Relaxed structures: In2AsP

In In2AsP, one P atom in 8 was replaced by C or Te. All runs used one cell of 32 atoms, in which the atoms and the lattice relaxed.

C substituting for P in In2AsP (P-4m2), 1 in 8, relaxed in PBEsol:
{"group": "I-42m", "cell": {"a": 11.83, "c": 11.878}, "sites": [["As", "16j", 0.0027, 0.2457, 0.2466], ["C", "2a", 0, 0, 0], ["In", "8i", 0.1087, 0.1087, 0.1054], ["In", "8i", 0.1273, 0.1273, 0.6209], ["In", "16j", 0.1261, 0.3737, 0.3773], ["P", "2b", 0, 0, 0.5], ["P", "4c", 0, 0.5, 0], ["P", "8i", 0.2454, 0.2454, 0.0019]]}

Te substituting for P in In2AsP (P-4m2), 1 in 8, relaxed in PBEsol:
{"group": "I-42m", "cell": {"a": 12.09, "c": 12.083}, "sites": [["As", "16j", 0.0018, 0.2529, 0.7477], ["In", "8i", 0.1231, 0.1231, 0.6205], ["In", "8i", 0.1394, 0.1394, 0.1343], ["In", "16j", 0.1239, 0.376, 0.8808], ["P", "2b", 0, 0, 0.5], ["P", "4c", 0, 0.5, 0], ["P", "8i", 0.2466, 0.2466, 0.4986], ["Te", "2a", 0, 0, 0]]}
